Relaxed structures: AuInH4

In AuInH4, every In atom was replaced by Al or Ga. Each began in the structure of AuInH4, and the atoms and the lattice relaxed within its symmetry.

AuInH4 (Cmmm), unstable to distortion according to a learned potential, relaxed in rev-vdW-DF2 (VASP):
{"group": "Cmmm", "cell": {"a": 5.618, "b": 6.999, "c": 3.911}, "sites": [["Au", "2a", 0, 0, 0], ["H", "4g", 0.2048, 0.5, 0], ["H", "4j", 0, 0.2525, 0.5], ["In", "2c", 0, 0.5, 0.5]]}

AuAlH4 (Cmmm), unstable to distortion according to a learned potential, relaxed in rev-vdW-DF2 (VASP):
{"group": "Cmmm", "cell": {"a": 5.407, "b": 7.325, "c": 3.347}, "sites": [["Al", "2c", 0, 0.5, 0.5], ["Au", "2a", 0, 0, 0], ["H", "4g", 0.1924, 0.5, 0], ["H", "4j", 0, 0.2815, 0.5]]}

AuGaH4 (Cmmm), unstable to distortion according to a learned potential, relaxed in rev-vdW-DF2 (VASP):
{"group": "Cmmm", "cell": {"a": 5.604, "b": 7.193, "c": 3.428}, "sites": [["Au", "2a", 0, 0, 0], ["Ga", "2c", 0, 0.5, 0.5], ["H", "4g", 0.2035, 0.5, 0], ["H", "4j", 0, 0.2835, 0.5]]}

AuGaH4 (Cmmm), held on the lattice of AuInH4, relaxed in rev-vdW-DF2 (VASP):
{"group": "Cmmm", "cell": {"a": 5.611, "b": 7.026, "c": 3.92}, "sites": [["Au", "2a", 0, 0, 0], ["Ga", "2c", 0, 0.5, 0.5], ["H", "4g", 0.2021, 0.5, 0], ["H", "4j", 0, 0.2801, 0.5]]}
